Relaxed structures: Cs2NaBiF6

One point defect at a time was put into Cs2NaBiF6: F vacancy (6-fold site); Cs vacancy; Bi interstitial. The perfect cell has 30 atoms. Its lattice was held, and the atoms relaxed.

A neutral F vacancy (6-fold site) in Cs2NaBiF6 (P4/mmm), 30-atom cell, spin-polarized, relaxed in PBEsol (VASP):
{"group": "P2/m", "cell": {"a": 6.451, "b": 9.548, "c": 10.2, "beta": 108.43}, "sites": [["Bi", "1a", 0, 0, 0], ["Bi", "2m", 0.3398, 0, 0.6682], ["Cs", "2j", 0.5, 0.2974, 0], ["Cs", "4o", 0.1442, 0.2858, 0.3211], ["F", "1c", 0, 0, 0.5], ["F", "1f", 0, 0.5, 0.5], ["F", "1g", 0.5, 0, 0.5], ["F", "2i", 0, 0.2371, 0], ["F", "2m", 0.2328, 0, 0.8682], ["F", "2m", 0.2974, 0, 0.1981], ["F", "2n", 0.1713, 0.5, 0.8425], ["F", "2n", 0.3349, 0.5, 0.1906], ["F", "4o", 0.3408, 0.2385, 0.659], ["Na", "1b", 0, 0.5, 0], ["Na", "2n", 0.317, 0.5, 0.6782]]}

A neutral Cs vacancy in Cs2NaBiF6 (P4/mmm), 30-atom cell, spin-polarized, relaxed in PBEsol (VASP):
{"group": "Cmm2", "cell": {"a": 6.451, "b": 19.353, "c": 9.548}, "sites": [["Bi", "2b", 0, 0.5, 0.9943], ["Bi", "4e", 0, 0.1661, 0.9966], ["Cs", "2a", 0, 0, 0.3336], ["Cs", "4e", 0, 0.3304, 0.2976], ["Cs", "4e", 0, 0.3356, 0.6979], ["F", "2b", 0, 0.5, 0.223], ["F", "2b", 0, 0.5, 0.7672], ["F", "4c", 0.25, 0.25, 0.0042], ["F", "4c", 0.25, 0.25, 0.5015], ["F", "4e", 0, 0.1694, 0.2251], ["F", "4e", 0, 0.1794, 0.7688], ["F", "8f", 0.2369, 0.4117, 0.4916], ["F", "8f", 0.242, 0.4143, 0.9989], ["Na", "2b", 0, 0.5, 0.5166], ["Na", "4e", 0, 0.1661, 0.5131]]}

A neutral Bi interstitial in Cs2NaBiF6 (P4/mmm), 30-atom cell, spin-polarized, relaxed in PBEsol (VASP):
{"group": "Cmm2", "cell": {"a": 6.451, "b": 19.353, "c": 9.548}, "sites": [["Bi", "2a", 0, 0, 0.0241], ["Bi", "2b", 0, 0.5, 0.9943], ["Bi", "4e", 0, 0.1707, 0], ["Cs", "2a", 0, 0, 0.349], ["Cs", "2a", 0, 0, 0.6877], ["Cs", "4e", 0, 0.3316, 0.6964], ["Cs", "4e", 0, 0.337, 0.3009], ["F", "2b", 0, 0.5, 0.2308], ["F", "2b", 0, 0.5, 0.7645], ["F", "4c", 0.25, 0.25, 0.0516], ["F", "4c", 0.25, 0.25, 0.4856], ["F", "4e", 0, 0.1427, 0.225], ["F", "4e", 0, 0.1765, 0.7661], ["F", "8f", 0.2037, 0.3955, 0.9715], ["F", "8f", 0.2498, 0.0834, 0.5129], ["Na", "2b", 0, 0.5, 0.5134], ["Na", "4e", 0, 0.1693, 0.5037]]}
